Tetragonal Ca3Ga2O6 from first principles

The starting structure is a calculated one from the Open Quantum Materials Database.

Method
VASP relaxed the cell in HSE06, with PBE PAW potentials (O, Ca_sv, Ga_d), a 520 eV cutoff, Gaussian smearing of 0.02 eV, 25% exact exchange screened at 0.2 1/Å, and energies, forces and stresses corrected to twice the k-points along each axis by r2SCAN's change. A copy was also relaxed with r2SCAN (VASP), the machine-learned potential MACE-MPA-0 and LAK (VASP).

Computing times, on virtual CPUs of a shared AMD EPYC server
Method | k-points | One run
HSE06 (VASP) | 4×4×4 | 15 min on 16 CPUs
r2SCAN (VASP) | 6×6×6 | 4 min on 1 CPU
LAK (VASP) | 6×6×6 | 3.3 min on 2 CPUs
DD-PBE0 (VASP) | 4×4×4 | 9.4 min on 16 CPUs
MACE-MPA-0 | n/a | under 1 s on 1 CPU
One run is the wall time to compute the 11-atom cell from scratch, at fixed geometry with those k-points, plus any analysis of its bands, orbitals and charges, which differs between methods. One run of DD-PBE0 (VASP) leaves out the run for its permittivity. Semilocal runs correct the energies, forces and stresses of HSE06 (VASP) for a coarse k-mesh, and a single run's time leaves them out.

The HSE06 k-mesh is coarse, which can put its gap about 0.05 eV off.

Structure
{"space_group": "I4/mmm (No. 139)", "abc_angstrom": [3.77, 3.77, 19.034], "angles": [90, 90, 90], "sites": [["O", "4e", 0, 0, 0.2999], ["O", "8g", 0, 0.5, 0.0818], ["Ca", "2a", 0, 0, 0], ["Ca", "4e", 0, 0, 0.1823], ["Ga", "4e", 0, 0, 0.3972]]}

Ga has 5 O at 1.85 to 1.93 Å.

Stability
At 0 K, PBEsol in the program VASP finds no imaginary vibration at the zone centre, though MACE-MPA-0 finds it unstable, with imaginary vibration in a supercell of 44 atoms (down to 94i cm⁻¹).

Properties
Property | HSE06 | r2SCAN | MACE-MPA-0 | LAK
Band gap (eV) | 3.27 | 2.17 | n/a | 2.31
Formation energy (eV/atom) | −2.531 | −2.706 | −2.573 | −2.736
Volume per atom (Å³) | 12.30 | 12.33 | 12.78 | 12.55
Bulk modulus (GPa) | n/a | n/a | 125 | n/a
Harmonic-mean electron mass (m_e) | n/a | 0.398 | n/a | 0.399
Harmonic-mean hole mass (m_e) | n/a | 1.08 | n/a | 1.11

In HSE06 the gap is indirect; the valence edge is mainly O p.